Relaxed structures: KNa2VO4

The outermost plane of O on both faces of a (100) film of KNa2VO4 was replaced by S or Se. The film has 40 atoms in its cell. They relaxed, at the in-plane lattice that an earlier step gave it.

A (100) film of KNa2VO4, about 14 Å thick (on the ordered crystal's own axes), relaxed in PBEsol:
40
Lattice="5.7283 0 0 0 7.2891 0 0 0 26.4604" pbc="T T F"
O 2.218 1.264 6.591
O 3.51 6.025 6.591
K 2.864 3.645 7.36
V 2.864 0 7.511
Na 0.294 1.463 7.717
Na 5.435 5.826 7.717
O 4.13 0.611 8.545
O 1.598 6.678 8.545
O 1.103 2.785 9.337
O 4.625 4.504 9.337
Na 2.933 1.748 10.268
V 0 3.645 10.336
Na 2.795 5.541 10.268
K 0 0 10.572
O 4.803 2.592 11.33
O 0.926 4.697 11.33
O 1.881 0.99 12.228
O 3.848 6.299 12.228
V 2.864 0 13.23
Na 0 1.834 13.23
K 2.864 3.645 13.23
Na 0 5.456 13.23
O 3.848 0.99 14.232
O 1.881 6.299 14.232
O 0.926 2.592 15.13
O 4.803 4.697 15.13
K 0 0 15.889
V 0 3.645 16.125
Na 2.795 1.748 16.192
Na 2.933 5.541 16.192
O 4.625 2.785 17.123
O 1.103 4.504 17.123
O 1.598 0.611 17.916
O 4.13 6.678 17.916
Na 5.435 1.463 18.744
Na 0.294 5.826 18.744
V 2.864 0 18.95
K 2.864 3.645 19.101
O 3.51 1.264 19.869
O 2.218 6.025 19.869

A (100) film of KNa2VO4, about 14 Å thick (on the ordered crystal's own axes), relaxed in r2SCAN:
40
Lattice="5.7283 0 0 0 7.2891 0 0 0 26.4604" pbc="T T F"
O 2.194 1.249 6.58
O 3.534 6.04 6.58
K 2.864 3.645 7.355
V 2.864 0 7.497
Na 0.285 1.464 7.71
Na 5.443 5.825 7.71
O 4.117 0.636 8.533
O 1.611 6.653 8.533
O 1.093 2.771 9.343
O 4.635 4.518 9.343
Na 2.931 1.749 10.272
V 0 3.645 10.34
Na 2.797 5.54 10.272
K 0 0 10.562
O 4.796 2.599 11.334
O 0.932 4.69 11.334
O 1.881 0.991 12.23
O 3.847 6.298 12.23
V 2.864 0 13.23
Na 0 1.834 13.23
K 2.864 3.645 13.23
Na 0 5.455 13.23
O 3.847 0.991 14.231
O 1.881 6.298 14.231
O 0.932 2.599 15.127
O 4.796 4.69 15.127
K 0 0 15.898
V 0 3.645 16.12
Na 2.797 1.749 16.189
Na 2.931 5.54 16.189
O 4.635 2.771 17.117
O 1.093 4.518 17.117
O 1.611 0.636 17.928
O 4.117 6.653 17.928
Na 5.443 1.464 18.751
Na 0.285 5.825 18.751
V 2.864 0 18.963
K 2.864 3.645 19.105
O 3.534 1.249 19.881
O 2.194 6.04 19.881

A (100) film of KNa2VO4, about 14 Å thick (on the ordered crystal's own axes), with S for the outermost O, relaxed in PBEsol:
40
Lattice="5.7283 0 0 0 7.2891 0 0 0 26.2783" pbc="T T F"
S 1.996 1.39 5.968
S 3.733 5.9 5.968
V 2.864 0 7.355
Na 5.666 1.712 7.424
Na 0.062 5.577 7.424
K 2.864 3.645 7.648
O 3.97 0.789 8.407
O 1.758 6.5 8.407
O 0.977 2.651 9.29
O 4.752 4.638 9.29
Na 2.867 1.738 10.245
Na 2.861 5.551 10.245
K 0 0 10.314
V 0 3.645 10.292
O 4.705 2.678 11.28
O 1.024 4.611 11.28
O 1.862 0.969 12.136
O 3.867 6.32 12.136
V 2.864 0 13.139
Na 0 1.832 13.139
K 2.864 3.645 13.139
Na 0 5.457 13.139
O 3.867 0.969 14.142
O 1.862 6.32 14.142
O 1.024 2.678 14.998
O 4.705 4.611 14.998
K 0 0 15.964
Na 2.861 1.738 16.033
V 0 3.645 15.986
Na 2.867 5.551 16.033
O 4.752 2.651 16.988
O 0.977 4.638 16.988
O 1.758 0.789 17.872
O 3.97 6.5 17.872
K 2.864 3.645 18.63
V 2.864 0 18.923
Na 0.062 1.712 18.855
Na 5.666 5.577 18.855
S 3.733 1.39 20.311
S 1.996 5.9 20.311

A (100) film of KNa2VO4, about 14 Å thick (on the ordered crystal's own axes), with S for the outermost O, relaxed in r2SCAN:
40
Lattice="5.7283 0 0 0 7.2891 0 0 0 26.2783" pbc="T T F"
S 1.943 1.364 5.952
S 3.786 5.926 5.952
V 2.864 0 7.335
Na 5.638 1.745 7.423
Na 0.091 5.544 7.423
K 2.864 3.645 7.635
O 3.936 0.833 8.391
O 1.793 6.456 8.391
O 0.97 2.646 9.291
O 4.759 4.643 9.291
Na 2.863 1.743 10.246
Na 2.865 5.546 10.246
K 0 0 10.292
V 0 3.645 10.294
O 4.704 2.678 11.279
O 1.024 4.611 11.279
O 1.863 0.97 12.137
O 3.866 6.319 12.137
V 2.864 0 13.139
Na 0 1.828 13.139
K 2.864 3.645 13.139
Na 0 5.461 13.139
O 3.866 0.97 14.141
O 1.863 6.319 14.141
O 1.024 2.678 14.999
O 4.704 4.611 14.999
K 0 0 15.986
Na 2.865 1.743 16.032
V 0 3.645 15.984
Na 2.863 5.546 16.032
O 4.759 2.646 16.987
O 0.97 4.643 16.987
O 1.793 0.833 17.888
O 3.936 6.456 17.888
K 2.864 3.645 18.643
V 2.864 0 18.943
Na 0.091 1.745 18.855
Na 5.638 5.544 18.855
S 3.786 1.364 20.327
S 1.943 5.926 20.327

A (100) film of KNa2VO4, about 14 Å thick (on the ordered crystal's own axes), with Se for the outermost O, relaxed in PBEsol:
40
Lattice="5.7283 0 0 0 7.2891 0 0 0 26.2783" pbc="T T F"
Se 1.998 1.469 5.811
Se 3.731 5.82 5.811
V 2.864 0 7.333
Na 5.619 1.758 7.381
Na 0.109 5.531 7.381
K 2.864 3.645 7.757
O 3.965 0.784 8.388
O 1.764 6.505 8.388
O 0.952 2.627 9.3
O 4.776 4.662 9.3
K 0 0 10.283
Na 2.86 1.721 10.251
V 0 3.645 10.301
Na 2.868 5.568 10.251
O 4.686 2.693 11.285
O 1.042 4.596 11.285
O 1.859 0.965 12.136
O 3.87 6.324 12.136
V 2.864 0 13.139
Na 0 1.832 13.139
K 2.864 3.645 13.139
Na 0 5.457 13.139
O 3.87 0.965 14.143
O 1.859 6.324 14.143
O 1.042 2.693 14.993
O 4.686 4.596 14.993
K 0 0 15.995
Na 2.868 1.721 16.027
V 0 3.645 15.977
Na 2.86 5.568 16.027
O 4.776 2.627 16.978
O 0.952 4.662 16.978
O 1.764 0.784 17.89
O 3.965 6.505 17.89
K 2.864 3.645 18.521
V 2.864 0 18.945
Na 0.109 1.758 18.897
Na 5.619 5.531 18.897
Se 3.731 1.469 20.467
Se 1.998 5.82 20.467

A (100) film of KNa2VO4, about 14 Å thick (on the ordered crystal's own axes), with Se for the outermost O, relaxed in r2SCAN:
40
Lattice="5.7283 0 0 0 7.2891 0 0 0 26.2783" pbc="T T F"
Se 1.936 1.44 5.796
Se 3.792 5.849 5.796
V 2.864 0 7.314
Na 5.593 1.796 7.391
Na 0.135 5.493 7.391
K 2.864 3.645 7.734
O 3.929 0.83 8.373
O 1.8 6.459 8.373
O 0.949 2.626 9.302
O 4.779 4.663 9.302
K 0 0 10.262
Na 2.858 1.728 10.25
V 0 3.645 10.303
Na 2.87 5.561 10.25
O 4.688 2.691 11.284
O 1.04 4.598 11.284
O 1.86 0.966 12.136
O 3.868 6.323 12.136
V 2.864 0 13.139
Na 0 1.827 13.139
K 2.864 3.645 13.139
Na 0 5.463 13.139
O 3.868 0.966 14.142
O 1.86 6.323 14.142
O 1.04 2.691 14.994
O 4.688 4.598 14.994
K 0 0 16.016
Na 2.87 1.728 16.028
V 0 3.645 15.975
Na 2.858 5.561 16.028
O 4.779 2.626 16.977
O 0.949 4.663 16.977
O 1.8 0.83 17.905
O 3.929 6.459 17.905
K 2.864 3.645 18.544
Na 0.135 1.796 18.888
Na 5.593 5.493 18.888
V 2.864 0 18.964
Se 3.792 1.44 20.482
Se 1.936 5.849 20.482
